Relaxed structures: MoAs

One point defect at a time was put into MoAs: As interstitial; N interstitial. The perfect cell has 32 atoms. Its lattice was held, and the atoms relaxed.

A neutral As interstitial in MoAs (P63/mmc), 32-atom cell, relaxed in PBEsol (VASP):
{"group": "P3m1", "cell": {"a": 6.626, "c": 13.343}, "sites": [["As", "1b", "1/3", "2/3", 0.523], ["As", "1b", "1/3", "2/3", 0.6866], ["As", "1b", "1/3", "2/3", 0.8826], ["As", "1c", "2/3", "1/3", 0.13], ["As", "1c", "2/3", "1/3", 0.3483], ["As", "3d", 0.1631, 0.3262, 0.3734], ["As", "3d", 0.167, 0.3339, 0.125], ["As", "3d", 0.3227, 0.1614, 0.8844], ["As", "3d", 0.3395, 0.1698, 0.629], ["Mo", "1a", 0, 0, 0.0062], ["Mo", "1a", 0, 0, 0.2471], ["Mo", "1a", 0, 0, 0.5001], ["Mo", "1a", 0, 0, 0.7546], ["Mo", "3d", 0.0171, 0.5086, 0.2466], ["Mo", "3d", 0.5032, 0.0065, 0.0048], ["Mo", "3d", 0.5181, 0.0362, 0.7657], ["Mo", "3d", 0.5324, 0.0648, 0.4868]]}

A neutral N interstitial in MoAs (P63/mmc), 32-atom cell, relaxed in PBEsol (VASP):
{"group": "P3m1", "cell": {"a": 6.626, "c": 13.343}, "sites": [["As", "1a", 0, 0, 0.1292], ["As", "1a", 0, 0, 0.3455], ["As", "1c", "2/3", "1/3", 0.6368], ["As", "1c", "2/3", "1/3", 0.8766], ["As", "3d", 0.0007, 0.5003, 0.3775], ["As", "3d", 0.0054, 0.5027, 0.1247], ["As", "3d", 0.1658, 0.3316, 0.8783], ["As", "3d", 0.1694, 0.3387, 0.6312], ["Mo", "1b", "1/3", "2/3", 0.0015], ["Mo", "1b", "1/3", "2/3", 0.2509], ["Mo", "1b", "1/3", "2/3", 0.5036], ["Mo", "1b", "1/3", "2/3", 0.7565], ["Mo", "3d", 0.328, 0.164, 0.7552], ["Mo", "3d", 0.3341, 0.1671, 0.0028], ["Mo", "3d", 0.3559, 0.178, 0.2483], ["Mo", "3d", 0.3622, 0.1811, 0.5092], ["N", "1a", 0, 0, 0.4807]]}
